Relaxed structures: FeCl2

In FeCl2, every Fe atom was replaced by Co, Cu or Cd. Each began in the structure of FeCl2, and the atoms and the lattice relaxed within its symmetry.

FeCl2 (C2/m), spin-polarized, not the ground state, relaxed in r2SCAN+rVV10 (VASP):
{"group": "C2/m", "cell": {"a": 6.25, "b": 3.496, "c": 6.185, "beta": 110.47}, "sites": [["Cl", "4i", 0.2483, 0.5, 0.2369], ["Fe", "2a", 0, 0, 0]]}

FeCl2 (C2/m), spin-polarized, not the ground state, relaxed in LDA (SIESTA):
{"group": "C2/m", "cell": {"a": 6.065, "b": 3.307, "c": 5.941, "beta": 109.8}, "sites": [["Cl", "4i", 0.2453, 0, 0.7549], ["Fe", "2a", 0, 0, 0]]}

CuCl2 (C2/m), spin-polarized, relaxed in r2SCAN+rVV10 (VASP):
{"group": "C2/m", "cell": {"a": 6.711, "b": 3.3, "c": 6.475, "beta": 118.2}, "sites": [["Cl", "4i", 0.2264, 0.5, 0.2384], ["Cu", "2a", 0, 0, 0]]}

CuCl2 (C2/m), spin-polarized, relaxed in LDA (SIESTA):
{"group": "C2/m", "cell": {"a": 6.37, "b": 3.27, "c": 6.206, "beta": 120.61}, "sites": [["Cl", "4i", 0.247, 0, 0.7472], ["Cu", "2a", 0, 0, 0]]}

CoCl2 (C2/m), held on the lattice of FeCl2, spin-polarized, relaxed in rev-vdW-DF2 (VASP):
{"group": "C2/m", "cell": {"a": 6.217, "b": 3.446, "c": 6.142, "beta": 109.75}, "sites": [["Cl", "4i", 0.2418, 0.5, 0.2297], ["Co", "2a", 0, 0, 0]]}

CoCl2 (C2/m), held on the lattice of FeCl2, spin-polarized, relaxed in r2SCAN+rVV10 (VASP):
{"group": "C2/m", "cell": {"a": 6.249, "b": 3.496, "c": 6.185, "beta": 110.43}, "sites": [["Cl", "4i", 0.2458, 0.5, 0.2269], ["Co", "2a", 0, 0, 0]]}

CoCl2 (C2/m), held on the lattice of FeCl2, spin-polarized, relaxed in LDA (SIESTA):
{"group": "C2/m", "cell": {"a": 6.066, "b": 3.307, "c": 5.941, "beta": 109.8}, "sites": [["Cl", "4i", 0.2457, 0.5, 0.231], ["Co", "2a", 0, 0, 0]]}
